Relaxed structures: Li2MgIn

Films of Li2MgIn with (110) faces were cut to different thicknesses. Each has the bulk's composition, and bare surfaces. The in-plane lattice was held at the bulk's, and all atoms relaxed.

The (110) surface of Li2MgIn (Fm-3m), 7.0 Å film, relaxed in r2SCAN:
12
Lattice="4.7194 0 0 0 6.6742 0 0 0 17.6852" pbc="T T F"
Li 0 1.564 6.31
Li 0 5.111 6.31
In 2.36 0 6.645
Mg 2.36 3.337 6.615
Mg 0 0 8.843
Li 2.36 1.697 8.843
In 0 3.337 8.843
Li 2.36 4.977 8.843
In 2.36 0 11.041
Mg 2.36 3.337 11.071
Li 0 1.564 11.375
Li 0 5.111 11.375

The (110) surface of Li2MgIn (Fm-3m), 7.0 Å film, relaxed in PBEsol:
12
Lattice="4.6909 0 0 0 6.6339 0 0 0 17.6852" pbc="T T F"
Li 0 1.558 6.314
Li 0 5.075 6.314
Mg 2.345 3.317 6.596
In 2.345 0 6.652
Mg 0 0 8.843
Li 2.345 1.701 8.843
In 0 3.317 8.843
Li 2.345 4.933 8.843
In 2.345 0 11.033
Mg 2.345 3.317 11.089
Li 0 1.558 11.371
Li 0 5.075 11.371

The (110) surface of Li2MgIn (Fm-3m), 9.4 Å film, relaxed in r2SCAN:
16
Lattice="4.7194 0 0 0 6.6742 0 0 0 20.0278" pbc="T T F"
Li 0 1.573 5.9
Li 0 5.101 5.9
In 2.36 0 6.528
Mg 2.36 3.337 6.621
Mg 0 0 8.427
In 0 3.337 8.488
Li 2.36 1.646 9.072
Li 2.36 5.029 9.072
Li 0 1.692 10.956
Li 0 4.983 10.956
In 2.36 0 11.54
Mg 2.36 3.337 11.601
Mg 0 0 13.407
In 0 3.337 13.499
Li 2.36 1.764 14.128
Li 2.36 4.91 14.128

The (110) surface of Li2MgIn (Fm-3m), 9.4 Å film, relaxed in PBEsol:
16
Lattice="4.6909 0 0 0 6.6339 0 0 0 20.0278" pbc="T T F"
Li 0 1.567 5.939
Li 0 5.067 5.939
In 2.345 0 6.559
Mg 2.345 3.317 6.626
Mg 0 0 8.467
In 0 3.317 8.513
Li 2.345 1.639 9.074
Li 2.345 4.995 9.074
Li 0 1.678 10.953
Li 0 4.956 10.953
In 2.345 0 11.515
Mg 2.345 3.317 11.561
Mg 0 0 13.401
In 0 3.317 13.469
Li 2.345 1.75 14.089
Li 2.345 4.884 14.089

The (110) surface of Li2MgIn (Fm-3m), 11.7 Å film, relaxed in r2SCAN:
20
Lattice="4.7194 0 0 0 6.6742 0 0 0 22.3704" pbc="T T F"
Li 0 1.564 6.128
Li 0 5.111 6.128
In 2.36 0 6.582
Mg 2.36 3.337 6.64
Mg 0 0 8.663
In 0 3.337 8.674
Li 2.36 1.667 8.938
Li 2.36 5.007 8.938
In 2.36 0 11.185
Li 0 1.648 11.185
Mg 2.36 3.337 11.185
Li 0 5.026 11.185
Li 2.36 1.667 13.432
Li 2.36 5.007 13.432
Mg 0 0 13.707
In 0 3.337 13.696
Mg 2.36 3.337 15.73
In 2.36 0 15.789
Li 0 1.564 16.242
Li 0 5.111 16.242

The (110) surface of Li2MgIn (Fm-3m), 11.7 Å film, relaxed in PBEsol:
20
Lattice="4.6909 0 0 0 6.6339 0 0 0 22.3704" pbc="T T F"
Li 0 1.557 6.165
Li 0 5.077 6.165
In 2.345 0 6.613
Mg 2.345 3.317 6.647
Mg 0 0 8.692
In 0 3.317 8.69
Li 2.345 1.662 8.95
Li 2.345 4.972 8.95
In 2.345 0 11.185
Li 0 1.642 11.185
Mg 2.345 3.317 11.185
Li 0 4.992 11.185
Li 2.345 1.662 13.42
Li 2.345 4.972 13.42
Mg 0 0 13.678
In 0 3.317 13.68
Mg 2.345 3.317 15.723
In 2.345 0 15.757
Li 0 1.557 16.205
Li 0 5.077 16.205

The (110) surface of Li2MgIn (Fm-3m), 14.1 Å film, relaxed in r2SCAN:
24
Lattice="4.7194 0 0 0 6.6742 0 0 0 24.713" pbc="T T F"
Li 0 1.57 6.057
Li 0 5.104 6.057
In 2.36 0 6.559
Mg 2.36 3.337 6.596
Mg 0 0 8.606
In 0 3.337 8.559
Li 2.36 1.674 8.942
Li 2.36 5 8.942
Li 0 1.687 11.059
Li 0 4.988 11.059
In 2.36 0 11.237
Mg 2.36 3.337 11.302
Mg 0 0 13.411
In 0 3.337 13.476
Li 2.36 1.65 13.654
Li 2.36 5.024 13.654
Li 0 1.663 15.771
Li 0 5.011 15.771
Mg 2.36 3.337 16.107
In 2.36 0 16.154
Mg 0 0 18.117
In 0 3.337 18.154
Li 2.36 1.767 18.656
Li 2.36 4.907 18.656

The (110) surface of Li2MgIn (Fm-3m), 14.1 Å film, relaxed in PBEsol:
24
Lattice="4.6909 0 0 0 6.6339 0 0 0 24.713" pbc="T T F"
Li 0 1.564 6.101
Li 0 5.07 6.101
In 2.345 0 6.599
Mg 2.345 3.317 6.611
Mg 0 0 8.641
In 0 3.317 8.591
Li 2.345 1.672 8.965
Li 2.345 4.962 8.965
Li 0 1.679 11.067
Li 0 4.955 11.067
In 2.345 0 11.238
Mg 2.345 3.317 11.31
Mg 0 0 13.403
In 0 3.317 13.475
Li 2.345 1.638 13.646
Li 2.345 4.996 13.646
Li 0 1.645 15.748
Li 0 4.989 15.748
In 2.345 0 16.122
Mg 2.345 3.317 16.072
Mg 0 0 18.102
In 0 3.317 18.114
Li 2.345 1.753 18.612
Li 2.345 4.881 18.612
